Relaxed structures: W3MoO12

Hydrostatic pressure was applied to W3MoO12. The atoms and the lattice relaxed at each pressure.

W3MoO12 (P4/mmm), at 3 GPa, relaxed in LDA (VASP):
{"group": "P4/mmm", "cell": {"a": 7.542, "c": 3.771}, "sites": [["Mo", "1a", 0, 0, 0], ["O", "1b", 0, 0, 0.5], ["O", "1d", 0.5, 0.5, 0.5], ["O", "2e", 0, 0.5, 0.5], ["O", "4l", 0, 0.2492, 0], ["O", "4n", 0.25, 0.5, 0], ["W", "1c", 0.5, 0.5, 0], ["W", "2f", 0, 0.5, 0]]}

W3MoO12 (P4/mmm), at 6 GPa, relaxed in LDA (VASP):
{"group": "P4/mmm", "cell": {"a": 7.514, "c": 3.758}, "sites": [["Mo", "1a", 0, 0, 0], ["O", "1b", 0, 0, 0.5], ["O", "1d", 0.5, 0.5, 0.5], ["O", "2e", 0, 0.5, 0.5], ["O", "4l", 0, 0.2491, 0], ["O", "4n", 0.25, 0.5, 0], ["W", "1c", 0.5, 0.5, 0], ["W", "2f", 0, 0.5, 0]]}

W3MoO12 (P4/mmm), at 9 GPa, relaxed in LDA (VASP):
{"group": "P4/mmm", "cell": {"a": 7.488, "c": 3.744}, "sites": [["Mo", "1a", 0, 0, 0], ["O", "1b", 0, 0, 0.5], ["O", "1d", 0.5, 0.5, 0.5], ["O", "2e", 0, 0.5, 0.5], ["O", "4l", 0, 0.2491, 0], ["O", "4n", 0.25, 0.5, 0], ["W", "1c", 0.5, 0.5, 0], ["W", "2f", 0, 0.5, 0]]}
